Monoclinic NbMoSi4 from first principles

NbMoSi4 was derived from TaMoSi4 (C2/m) by replacing Ta by Nb.

Structure relaxed by r2SCAN in our DFT code. Relaxed separately: the hybrid HSE06 (our DFT code).

Computing times, on virtual CPUs of a shared AMD EPYC server
Method | k-points | One run
r2SCAN (our DFT code) | 12×12×6 | 99 s on 1 CPU
MS1 (VASP) | 12×12×6 | not given
r2SCAN+D3(BJ)-ATM (our DFT code) | 12×12×6 | 1.7 min on 1 CPU
HSE06 (our DFT code) | 10×10×5 | 51 s on 4 CPUs
One run is the wall time to compute the 6-atom cell from scratch, at fixed geometry with those k-points, plus any analysis of its bands, orbitals and charges, which differs between methods.

The plasma energy is the unscreened one, from the bands' slopes on the Fermi surface, which was sampled on a fine grid of its own, and not on the k-mesh. It is not the plasmon's energy, which is shifted by transitions between bands. Among metals that have been measured, Drude fits to optical data mostly come within 10% of such values for simple and noble metals. They are up to about 40% lower for transition metals and their compounds, and lower still for strongly correlated ones. The mean over directions is a root mean square. The resistivity is only the part that phonons cause in a perfect, ordered crystal, by the Boltzmann equation with harmonic phonons and no thermal expansion. In tests, half of 74 compounds measured 1.1 to 2 times r2SCAN's value, or 1.2 to 2.1 times PBEsol's, in part from their defects. A quarter measured more, carbides often several times as much, and a few about a third less than was computed. The mean over directions is the inverse of the mean conductivity, and is near a polycrystal's value. HSE06 tends to make a metal's bands too wide and its moments too large, so a GGA is often nearer to measurement.

Property | Method and value
Formation energy (eV/atom) | r2SCAN gives −0.441, HSE06 gives −0.515
Volume per atom (Å³) | r2SCAN gives 13.99, HSE06 gives 13.86
Resistivity from phonons at 300 K (mean over directions), in μΩ cm | r2SCAN gives 18.1
Drude plasma energy (mean over directions), in eV | r2SCAN gives 4.04

It has no band gap in r2SCAN, and the states at the Fermi level are mainly Nb d and Mo d. It has none in HSE06 either.

At 0 K, r2SCAN finds no imaginary vibration in a supercell of 192 atoms.

The crystal is monoclinic (C2/m). Its primitive cell in extended XYZ format, in Å:
6
Lattice="4.3142 -1.6144 0 4.3142 1.6144 0 -2.434 0 6.0251" pbc="T T T"
Si 2.462 0 1.042
Si 3.733 0 4.983
Si 1.268 0 3.99
Si 4.926 0 2.035
Mo -1.217 0 3.013
Nb 0 0 0